Relaxed structures: SnS2

The crystal structure of SnS2 was changed from P63mc to trigonal prismatic (2H), octahedral (1T) or Fd-3m. The composition was held, and the atoms and the lattice relaxed within each structure's symmetry.

SnS2 (P63/mmc), unstable to distortion according to a learned potential, relaxed in PBE+D3(BJ) (ABINIT) (doubtful):
{"group": "P6_3/mmc", "cell": {"a": 3.597, "c": 11.737}, "sites": [["S", "4f", "1/3", "2/3", 0.6124], ["Sn", "2c", "1/3", "2/3", 0.25]]}
